FeCoMn2B4 (Pm)

FeCoMn2B4 was built from FeCoNi2B4 (Pm; itself made from FeB by substitution) by replacing Ni by Mn.

LDA: plane-wave DFT (our DFT code), gave the structure
SevenNet-l3i5: machine-learned potential, relaxed for itself
r2SCAN: meta-GGA DFT (our DFT code), at the LDA geometry
PBE: plane-wave DFT (VASP), at the LDA geometry

Computing times, on virtual CPUs of a shared Intel Xeon (Granite Rapids) server
Method | k-points | One run
LDA (our DFT code) | 9×11×7 | 89 s on 6 CPUs
PBE (VASP) | 9×11×7 | not given
r2SCAN (our DFT code) | 9×11×7 | 6.2 min on 2 CPUs
SevenNet-l3i5 | n/a | under 1 s on 1 CPU
One run is the wall time to compute the 8-atom cell from scratch, at fixed geometry with those k-points, plus any analysis of its bands, orbitals and charges, which differs between methods.

The density of states is a broadened average over interpolated bands, and can be 20% or more from the value at the Fermi level itself. The formation energy's elemental references include antiferromagnetic fcc Mn. The spins were started parallel, and another order may lie lower.

Formation energy (eV/atom): LDA gives −0.493, SevenNet-l3i5 gives −0.453
Spin moment per atom (μB): LDA gives 0.57, r2SCAN gives 0.68, PBE gives 0.59
Volume per atom (Å³): LDA gives 7.63, SevenNet-l3i5 gives 8.07
Bulk modulus (GPa): SevenNet-l3i5 gives 232
Density of states at E_F (states/eV per atom): LDA gives 0.60, r2SCAN gives 0.40, PBE gives 0.52

It has no band gap in LDA, and the states at the Fermi level are mainly Mn d, Fe d and Co d.

At 0 K, SevenNet-l3i5 finds no imaginary vibration in a supercell of 64 atoms.

The crystal is monoclinic, Pm (No. 6), with a = 3.955 Å, b = 2.970 Å, c = 5.197 Å, β = 90.4°. Its sites are B 1b (0.879, 1/2, 0.957), 1a (0.118, 0, 0.029), 1a (0.382, 0, 0.541), 1b (0.622, 1/2, 0.473); Fe 1b (0.375, 1/2, 0.826); Co 1a (0.878, 0, 0.673); Mn 1a (0.622, 0, 0.183), 1b (0.124, 1/2, 0.316).